Monoclinic Hf2Mo5N7 from first principles

Hf2Mo5N7 was built from Hf2Nb5N7 (C2/m; itself made from NbN by substitution) by replacing Nb by Ru, then replacing Ru by Mo.

Method
PBE: plane-wave DFT (our DFT code), gave the structure

Computing times, on virtual CPUs of a shared Intel Xeon (Granite Rapids) server
Method | k-points | One run
PBE (our DFT code) | 11×11×4 | 3.8 min on 2 CPUs
r2SCAN+SOC (our DFT code) | 11×11×4 | 16 min on 4 CPUs
One run is the wall time to compute the 14-atom cell from scratch, at fixed geometry with those k-points, plus any analysis of its bands, orbitals and charges, which differs between methods.

A machine-learned potential finds that this structure, once disturbed, distorts and gains at least 60 meV per atom. The density of states is a broadened average over interpolated bands, and can be 20% or more from the value at the Fermi level itself.

Properties
Property | PBE
Formation energy (eV/atom) | −0.521
Volume per atom (Å³) | 10.88
Bulk modulus (GPa) | 236
Density of states within 0.4 eV of E_F (states/eV per atom) | 0.49
Shear modulus (GPa) | 98
Highest phonon at Γ (cm⁻¹) | 597

It has no band gap in PBE, and the states at the Fermi level are mainly Mo d. In VASP, PBE gives a formation energy of −0.575 eV/atom. Local-orbital PBE in the program SIESTA disagrees on the formation energy, giving −0.751 eV/atom. The machine-learned potential SevenNet-l3i5 has no result, as it relaxes the parent to another structure.

Stability
At 0 K, PBE finds it unstable, with imaginary vibration at the zone centre (down to 101i cm⁻¹).

Structure
data_Hf2Mo5N7
_symmetry_space_group_name_H-M 'C2/m'
_symmetry_Int_Tables_number 12
_cell_length_a 10.533
_cell_length_b 2.994
_cell_length_c 9.89
_cell_angle_alpha 90
_cell_angle_beta 102.49
_cell_angle_gamma 90
loop_
_atom_site_label
_atom_site_fract_x
_atom_site_fract_y
_atom_site_fract_z
N1 0.4573 0 0.2152
N2 0.1534 0 0.0597
N3 0.2959 0 0.6053
N4 0 0 0.5
Mo1 0 0.5 0
Mo2 0.1086 0 0.2597
Mo3 0.3624 0 0.4174
Hf1 0.804 0 0.1492